Relaxed structures: Al8P7As

A uniaxial stress strained Al8P7As along [010]. Positive strain is tensile. Indices refer to the conventional cell of the ordered crystal (Pmm2). On the cubic axes of the simpler crystal in which P and As aren't told apart, [010] is of the type <110>. The atoms and the rest of the lattice relaxed, so that the only stress is the imposed one.

Al8P7As (Pmm2), -1% uniaxial strain along [010], relaxed in PBE (VASP):
{"group": "Pmm2", "cell": {"a": 3.915, "b": 7.751, "c": 11.107}, "sites": [["Al", "1c", 0.5, 0, 0.2496], ["Al", "1c", 0.5, 0, 0.7476], ["Al", "1d", 0.5, 0.5, 0.2567], ["Al", "1d", 0.5, 0.5, 0.7492], ["Al", "2g", 0, 0.244, 0.9962], ["Al", "2g", 0, 0.2491, 0.5009], ["As", "1b", 0, 0.5, 0.1252], ["P", "1a", 0, 0, 0.1255], ["P", "1a", 0, 0, 0.6254], ["P", "1b", 0, 0.5, 0.6254], ["P", "2h", 0.5, 0.2476, 0.3777], ["P", "2h", 0.5, 0.2483, 0.873]]}

Al8P7As (Pmm2), +1% uniaxial strain along [010], relaxed in PBE (VASP):
{"group": "Pmm2", "cell": {"a": 3.914, "b": 7.908, "c": 11.001}, "sites": [["Al", "1c", 0.5, 0, 0.2504], ["Al", "1c", 0.5, 0, 0.7483], ["Al", "1d", 0.5, 0.5, 0.2574], ["Al", "1d", 0.5, 0.5, 0.75], ["Al", "2g", 0, 0.2439, 0.9968], ["Al", "2g", 0, 0.2492, 0.5016], ["As", "1b", 0, 0.5, 0.1243], ["P", "1a", 0, 0, 0.1249], ["P", "1a", 0, 0, 0.6246], ["P", "1b", 0, 0.5, 0.6247], ["P", "2h", 0.5, 0.2478, 0.377], ["P", "2h", 0.5, 0.2482, 0.8722]]}

Al8P7As (Pmm2), +2% uniaxial strain along [010], relaxed in PBE (VASP):
{"group": "Pmm2", "cell": {"a": 3.913, "b": 7.986, "c": 10.947}, "sites": [["Al", "1c", 0.5, 0, 0.2509], ["Al", "1c", 0.5, 0, 0.7486], ["Al", "1d", 0.5, 0.5, 0.2578], ["Al", "1d", 0.5, 0.5, 0.7503], ["Al", "2g", 0, 0.2439, 0.9972], ["Al", "2g", 0, 0.2492, 0.502], ["As", "1b", 0, 0.5, 0.1238], ["P", "1a", 0, 0, 0.1246], ["P", "1a", 0, 0, 0.6242], ["P", "1b", 0, 0.5, 0.6244], ["P", "2h", 0.5, 0.2479, 0.3767], ["P", "2h", 0.5, 0.2482, 0.8719]]}

Al8P7As (Pmm2), +2% uniaxial strain along [010], other dimensions held, relaxed in PBE (VASP):
{"group": "Pmm2", "cell": {"a": 3.914, "b": 7.986, "c": 11.055}, "sites": [["Al", "1c", 0.5, 0, 0.2508], ["Al", "1c", 0.5, 0, 0.7486], ["Al", "1d", 0.5, 0.5, 0.2577], ["Al", "1d", 0.5, 0.5, 0.7503], ["Al", "2g", 0, 0.2439, 0.9972], ["Al", "2g", 0, 0.2491, 0.5019], ["As", "1b", 0, 0.5, 0.124], ["P", "1a", 0, 0, 0.1245], ["P", "1a", 0, 0, 0.6242], ["P", "1b", 0, 0.5, 0.6244], ["P", "2h", 0.5, 0.2479, 0.3767], ["P", "2h", 0.5, 0.2482, 0.8719]]}
